Relaxed structures: TiVMo2N2

In TiVMo2N2, every Mo atom was replaced by Nb, Ru or W. Each began in the structure of TiVMo2N2, and the atoms and the lattice relaxed within its symmetry.

TiVMo2N2 (Imm2), relaxed in PBEsol (our DFT code):
{"group": "Imm2", "cell": {"a": 4.161, "b": 4.179, "c": 7.764}, "sites": [["Mo", "2a", 0, 0, 0.2623], ["Mo", "2a", 0, 0, 0.7303], ["N", "2a", 0, 0, 0.9981], ["N", "2b", 0, 0.5, 0.2553], ["Ti", "2b", 0, 0.5, 0.991], ["V", "2b", 0, 0.5, 0.513]]}

TiVMo2N2 (Imm2), relaxed in vdW-DF3-opt2 (Quantum ESPRESSO):
{"group": "Imm2", "cell": {"a": 4.185, "b": 4.199, "c": 7.78}, "sites": [["Mo", "2a", 0, 0, 0.2643], ["Mo", "2a", 0, 0, 0.7274], ["N", "2a", 0, 0, 0.9978], ["N", "2b", 0, 0.5, 0.2556], ["Ti", "2b", 0, 0.5, 0.9895], ["V", "2b", 0, 0.5, 0.5153]]}

TiVMo2N2 (Imm2), relaxed in LDA (VASP):
{"group": "Imm2", "cell": {"a": 4.138, "b": 4.158, "c": 7.713}, "sites": [["Mo", "2a", 0, 0, 0.2629], ["Mo", "2a", 0, 0, 0.7298], ["N", "2a", 0, 0, 0.9981], ["N", "2b", 0, 0.5, 0.2553], ["Ti", "2b", 0, 0.5, 0.9904], ["V", "2b", 0, 0.5, 0.5136]]}

TiVMo2N2 (Imm2), relaxed in r2SCAN+SOC (our DFT code):
{"group": "Imm2", "cell": {"a": 4.201, "b": 4.205, "c": 7.771}, "sites": [["Mo", "2a", 0, 0, 0.2653], ["Mo", "2a", 0, 0, 0.7252], ["N", "2a", 0, 0, 0.9975], ["N", "2b", 0, 0.5, 0.256], ["Ti", "2b", 0, 0.5, 0.9893], ["V", "2b", 0, 0.5, 0.5166]]}

TiVMo2N2 (Imm2), relaxed in HSE06 (our DFT code):
{"group": "Imm2", "cell": {"a": 4.171, "b": 4.172, "c": 7.727}, "sites": [["Mo", "2a", 0, 0, 0.2772], ["Mo", "2a", 0, 0, 0.7326], ["N", "2a", 0, 0, 0.0023], ["N", "2b", 0, 0.5, 0.244], ["Ti", "2b", 0, 0.5, 0.5104], ["V", "2b", 0, 0.5, 0.9834]]}

TiVMo2N2 (Imm2), relaxed in vdW-DF (SIESTA):
{"group": "Imm2", "cell": {"a": 4.262, "b": 4.266, "c": 7.9}, "sites": [["Mo", "2a", 0, 0, 0.266], ["Mo", "2a", 0, 0, 0.7241], ["N", "2a", 0, 0, 0.9975], ["N", "2b", 0, 0.5, 0.2561], ["Ti", "2b", 0, 0.5, 0.9888], ["V", "2b", 0, 0.5, 0.5175]]}

TiVNb2N2 (Imm2), relaxed in PBEsol (our DFT code):
{"group": "Imm2", "cell": {"a": 4.121, "b": 4.279, "c": 8.539}, "sites": [["N", "2a", 0, 0, 0.0045], ["N", "2b", 0, 0.5, 0.248], ["Nb", "2a", 0, 0, 0.2436], ["Nb", "2a", 0, 0, 0.7642], ["Ti", "2b", 0, 0.5, 0.0089], ["V", "2b", 0, 0.5, 0.4807]]}

TiVNb2N2 (Imm2), relaxed in r2SCAN+SOC (our DFT code):
{"group": "Imm2", "cell": {"a": 4.115, "b": 4.33, "c": 8.634}, "sites": [["N", "2a", 0, 0, 0.0064], ["N", "2b", 0, 0.5, 0.2455], ["Nb", "2a", 0, 0, 0.245], ["Nb", "2a", 0, 0, 0.7668], ["Ti", "2b", 0, 0.5, 0.0074], ["V", "2b", 0, 0.5, 0.479]]}

TiVNb2N2 (Imm2), relaxed in HSE06 (our DFT code):
{"group": "Imm2", "cell": {"a": 4.071, "b": 4.311, "c": 8.657}, "sites": [["N", "2a", 0, 0, 0.0073], ["N", "2b", 0, 0.5, 0.2447], ["Nb", "2a", 0, 0, 0.243], ["Nb", "2a", 0, 0, 0.7704], ["Ti", "2b", 0, 0.5, 0.0097], ["V", "2b", 0, 0.5, 0.475]]}

TiVRu2N2 (Imm2), relaxed in PBEsol (our DFT code):
{"group": "Imm2", "cell": {"a": 4.009, "b": 4.051, "c": 8.091}, "sites": [["N", "2a", 0, 0, 0.9917], ["N", "2b", 0, 0.5, 0.2629], ["Ru", "2a", 0, 0, 0.258], ["Ru", "2a", 0, 0, 0.7273], ["Ti", "2b", 0, 0.5, 0.0074], ["V", "2b", 0, 0.5, 0.5027]]}

TiVRu2N2 (Imm2), relaxed in r2SCAN+SOC (our DFT code):
{"group": "Imm2", "cell": {"a": 3.994, "b": 4.108, "c": 8.213}, "sites": [["N", "2a", 0, 0, 0.013], ["N", "2b", 0, 0.5, 0.248], ["Ru", "2a", 0, 0, 0.2716], ["Ru", "2a", 0, 0, 0.7413], ["Ti", "2b", 0, 0.5, 0.993], ["V", "2b", 0, 0.5, 0.4831]]}

TiVRu2N2 (Imm2), relaxed in HSE06 (our DFT code):
{"group": "Imm2", "cell": {"a": 3.966, "b": 4.059, "c": 8.211}, "sites": [["N", "2a", 0, 0, 0.0095], ["N", "2b", 0, 0.5, 0.2517], ["Ru", "2a", 0, 0, 0.2693], ["Ru", "2a", 0, 0, 0.7396], ["Ti", "2b", 0, 0.5, 0.9955], ["V", "2b", 0, 0.5, 0.4844]]}

TiVW2N2 (Imm2), relaxed in r2SCAN (our DFT code):
{"group": "Imm2", "cell": {"a": 4.208, "b": 4.21, "c": 7.77}, "sites": [["N", "2a", 0, 0, 0.9972], ["N", "2b", 0, 0.5, 0.2557], ["Ti", "2b", 0, 0.5, 0.9865], ["V", "2b", 0, 0.5, 0.5197], ["W", "2a", 0, 0, 0.2635], ["W", "2a", 0, 0, 0.7274]]}

TiVW2N2 (Imm2), relaxed in PBEsol (our DFT code):
{"group": "Imm2", "cell": {"a": 4.175, "b": 4.188, "c": 7.764}, "sites": [["N", "2a", 0, 0, 0.9976], ["N", "2b", 0, 0.5, 0.2553], ["Ti", "2b", 0, 0.5, 0.9884], ["V", "2b", 0, 0.5, 0.5165], ["W", "2a", 0, 0, 0.2612], ["W", "2a", 0, 0, 0.731]]}

TiVW2N2 (Imm2), relaxed in vdW-DF3-opt2 (Quantum ESPRESSO):
{"group": "Imm2", "cell": {"a": 4.201, "b": 4.21, "c": 7.782}, "sites": [["N", "2a", 0, 0, 0.9974], ["N", "2b", 0, 0.5, 0.2556], ["Ti", "2b", 0, 0.5, 0.9871], ["V", "2b", 0, 0.5, 0.5184], ["W", "2a", 0, 0, 0.2636], ["W", "2a", 0, 0, 0.728]]}

TiVW2N2 (Imm2), relaxed in LDA (VASP):
{"group": "Imm2", "cell": {"a": 4.155, "b": 4.169, "c": 7.718}, "sites": [["N", "2a", 0, 0, 0.9976], ["N", "2b", 0, 0.5, 0.2554], ["Ti", "2b", 0, 0.5, 0.9881], ["V", "2b", 0, 0.5, 0.5167], ["W", "2a", 0, 0, 0.2622], ["W", "2a", 0, 0, 0.73]]}

TiVW2N2 (Imm2), relaxed in r2SCAN+SOC (our DFT code):
{"group": "Imm2", "cell": {"a": 4.207, "b": 4.209, "c": 7.771}, "sites": [["N", "2a", 0, 0, 0.9971], ["N", "2b", 0, 0.5, 0.2558], ["Ti", "2b", 0, 0.5, 0.9867], ["V", "2b", 0, 0.5, 0.5197], ["W", "2a", 0, 0, 0.2633], ["W", "2a", 0, 0, 0.7274]]}

TiVW2N2 (Imm2), relaxed in HSE06 (our DFT code):
{"group": "Imm2", "cell": {"a": 4.186, "b": 4.19, "c": 7.724}, "sites": [["N", "2a", 0, 0, 0.0025], ["N", "2b", 0, 0.5, 0.2445], ["Ti", "2b", 0, 0.5, 0.5134], ["V", "2b", 0, 0.5, 0.9807], ["W", "2a", 0, 0, 0.275], ["W", "2a", 0, 0, 0.7339]]}

TiVW2N2 (Imm2), relaxed in vdW-DF (SIESTA):
{"group": "Imm2", "cell": {"a": 4.272, "b": 4.273, "c": 7.893}, "sites": [["N", "2a", 0, 0, 0.9972], ["N", "2b", 0, 0.5, 0.2557], ["Ti", "2b", 0, 0.5, 0.9853], ["V", "2b", 0, 0.5, 0.5211], ["W", "2a", 0, 0, 0.2646], ["W", "2a", 0, 0, 0.7261]]}

TiVNb2N2 (Imm2), held on the lattice of TiVMo2N2, relaxed in r2SCAN (our DFT code):
{"group": "Imm2", "cell": {"a": 4.2, "b": 4.204, "c": 7.772}, "sites": [["N", "2a", 0, 0, 0.9989], ["N", "2b", 0, 0.5, 0.2529], ["Nb", "2a", 0, 0, 0.2613], ["Nb", "2a", 0, 0, 0.7334], ["Ti", "2b", 0, 0.5, 0.9915], ["V", "2b", 0, 0.5, 0.512]]}

TiVNb2N2 (Imm2), held on the lattice of TiVMo2N2, relaxed in PBEsol (our DFT code):
{"group": "Imm2", "cell": {"a": 4.161, "b": 4.179, "c": 7.764}, "sites": [["N", "2a", 0, 0, 0.9996], ["N", "2b", 0, 0.5, 0.2527], ["Nb", "2a", 0, 0, 0.2603], ["Nb", "2a", 0, 0, 0.7359], ["Ti", "2b", 0, 0.5, 0.9931], ["V", "2b", 0, 0.5, 0.5084]]}

TiVNb2N2 (Imm2), held on the lattice of TiVMo2N2, relaxed in r2SCAN+SOC (our DFT code):
{"group": "Imm2", "cell": {"a": 4.201, "b": 4.205, "c": 7.77}, "sites": [["N", "2a", 0, 0, 0.9989], ["N", "2b", 0, 0.5, 0.2529], ["Nb", "2a", 0, 0, 0.2614], ["Nb", "2a", 0, 0, 0.7333], ["Ti", "2b", 0, 0.5, 0.9914], ["V", "2b", 0, 0.5, 0.5122]]}

TiVNb2N2 (Imm2), held on the lattice of TiVMo2N2, relaxed in HSE06 (our DFT code):
{"group": "Imm2", "cell": {"a": 4.171, "b": 4.172, "c": 7.727}, "sites": [["N", "2a", 0, 0, 0.0005], ["N", "2b", 0, 0.5, 0.2481], ["Nb", "2a", 0, 0, 0.2683], ["Nb", "2a", 0, 0, 0.7369], ["Ti", "2b", 0, 0.5, 0.5087], ["V", "2b", 0, 0.5, 0.9875]]}
